Relaxed structures: RbTe

In RbTe, every Rb atom was replaced by Na or K. Each began in the structure of RbTe, and the atoms and the lattice relaxed within its symmetry.

RbTe (Pbam), relaxed in HSE06 (VASP):
{"group": "Pbam", "cell": {"a": 5.959, "b": 11.257, "c": 4.891}, "sites": [["Rb", "4g", 0.1761, 0.1343, 0], ["Te", "4h", 0.1399, 0.3998, 0.5]]}

RbTe (Pbam), relaxed in MS0 (VASP):
{"group": "Pbam", "cell": {"a": 5.973, "b": 11.29, "c": 4.92}, "sites": [["Rb", "4g", 0.1736, 0.1345, 0], ["Te", "4h", 0.1394, 0.3991, 0.5]]}

NaTe (Pbam), unstable to distortion according to a learned potential, relaxed in HSE06 (VASP):
{"group": "Pbam", "cell": {"a": 4.795, "b": 10.871, "c": 4.428}, "sites": [["Na", "4g", 0.1656, 0.1335, 0], ["Te", "4h", 0.1479, 0.3861, 0.5]]}

NaTe (Pbam), unstable to distortion according to a learned potential, relaxed in r2SCAN (VASP):
{"group": "Pbam", "cell": {"a": 4.842, "b": 10.742, "c": 4.415}, "sites": [["Na", "4g", 0.1741, 0.1332, 0], ["Te", "4h", 0.156, 0.3846, 0.5]]}

KTe (Pbam), relaxed in HSE06 (VASP):
{"group": "Pbam", "cell": {"a": 5.678, "b": 10.878, "c": 4.747}, "sites": [["K", "4g", 0.1784, 0.1328, 0], ["Te", "4h", 0.1455, 0.3949, 0.5]]}

KTe (Pbam), relaxed in PBEsol (VASP):
{"group": "Pbam", "cell": {"a": 5.456, "b": 10.593, "c": 4.728}, "sites": [["K", "4g", 0.179, 0.1315, 0], ["Te", "4h", 0.1522, 0.3892, 0.5]]}

KTe (Pbam), relaxed in MS0 (VASP):
{"group": "Pbam", "cell": {"a": 5.678, "b": 10.893, "c": 4.769}, "sites": [["K", "4g", 0.1763, 0.1329, 0], ["Te", "4h", 0.1456, 0.394, 0.5]]}

KTe (Pbam), held on the lattice of RbTe, relaxed in HSE06 (VASP):
{"group": "Pbam", "cell": {"a": 5.962, "b": 11.258, "c": 4.891}, "sites": [["K", "4g", 0.1976, 0.1305, 0], ["Te", "4h", 0.1414, 0.3994, 0.5]]}

KTe (Pbam), held on the lattice of RbTe, relaxed in PBEsol (VASP):
{"group": "Pbam", "cell": {"a": 5.725, "b": 10.917, "c": 4.854}, "sites": [["K", "4g", 0.1897, 0.1312, 0], ["Te", "4h", 0.1461, 0.3932, 0.5]]}

KTe (Pbam), held on the lattice of RbTe, relaxed in MS0 (VASP):
{"group": "Pbam", "cell": {"a": 5.971, "b": 11.29, "c": 4.92}, "sites": [["K", "4g", 0.1944, 0.1311, 0], ["Te", "4h", 0.1411, 0.3987, 0.5]]}
